Relaxed structures: Ni5PbAs

In Ni5PbAs, a fraction x of the Pb atoms was replaced by Si. Every composition used one cell of 14 atoms with 2 of these sites, and the atoms and the lattice relaxed.

Ni5PbAs (P4/mmm), relaxed in r2SCAN+rVV10:
{"group": "P4/mmm", "cell": {"a": 3.763, "c": 6.468}, "sites": [["As", "1b", 0, 0, 0.5], ["Ni", "1a", 0, 0, 0], ["Ni", "4i", 0, 0.5, 0.2913], ["Pb", "1c", 0.5, 0.5, 0]]}

Ni5PbAs (P4/mmm), relaxed in HSEsol:
{"group": "P4/mmm", "cell": {"a": 3.71, "c": 6.468}, "sites": [["As", "1b", 0, 0, 0.5], ["Ni", "1a", 0, 0, 0], ["Ni", "4i", 0, 0.5, 0.2929], ["Pb", "1c", 0.5, 0.5, 0]]}

Ni10PbSiAs2 (I4/mmm), relaxed in PBEsol:
{"group": "I4/mmm", "cell": {"a": 5.312, "c": 12.212}, "sites": [["As", "4d", 0, 0.5, 0.25], ["Ni", "4c", 0, 0.5, 0], ["Ni", "16m", 0.234, 0.234, 0.1383], ["Pb", "2b", 0, 0, 0.5], ["Si", "2a", 0, 0, 0]]}

Ni10PbSiAs2 (I4/mmm), relaxed in r2SCAN+rVV10:
{"group": "I4/mmm", "cell": {"a": 5.306, "c": 12.242}, "sites": [["As", "4d", 0, 0.5, 0.25], ["Ni", "4c", 0, 0.5, 0], ["Ni", "16m", 0.2338, 0.2338, 0.1378], ["Pb", "2b", 0, 0, 0.5], ["Si", "2a", 0, 0, 0]]}

Ni10PbSiAs2 (I4/mmm), relaxed in HSE06:
{"group": "I4/mmm", "cell": {"a": 5.285, "c": 12.358}, "sites": [["As", "4d", 0, 0.5, 0.25], ["Ni", "4c", 0, 0.5, 0], ["Ni", "16m", 0.2354, 0.2354, 0.1389], ["Pb", "2b", 0, 0, 0.5], ["Si", "2a", 0, 0, 0]]}

Ni10PbSiAs2 (I4/mmm), relaxed in HSEsol:
{"group": "I4/mmm", "cell": {"a": 5.224, "c": 12.277}, "sites": [["As", "4d", 0, 0.5, 0.25], ["Ni", "4c", 0, 0.5, 0], ["Ni", "16m", 0.2361, 0.2361, 0.139], ["Pb", "2b", 0, 0, 0.5], ["Si", "2a", 0, 0, 0]]}

Ni5SiAs (P4/mmm), relaxed in r2SCAN+rVV10:
{"group": "P4/mmm", "cell": {"a": 3.567, "c": 6.312}, "sites": [["As", "1b", 0, 0, 0.5], ["Ni", "1a", 0, 0, 0], ["Ni", "4i", 0, 0.5, 0.2607], ["Si", "1c", 0.5, 0.5, 0]]}

Ni5SiAs (P4/mmm), relaxed in HSE06:
{"group": "P4/mmm", "cell": {"a": 3.574, "c": 6.293}, "sites": [["As", "1b", 0, 0, 0.5], ["Ni", "1a", 0, 0, 0], ["Ni", "4i", 0, 0.5, 0.2639], ["Si", "1c", 0.5, 0.5, 0]]}

Ni5SiAs (P4/mmm), relaxed in HSEsol:
{"group": "P4/mmm", "cell": {"a": 3.538, "c": 6.244}, "sites": [["As", "1b", 0, 0, 0.5], ["Ni", "1a", 0, 0, 0], ["Ni", "4i", 0, 0.5, 0.2641], ["Si", "1c", 0.5, 0.5, 0]]}
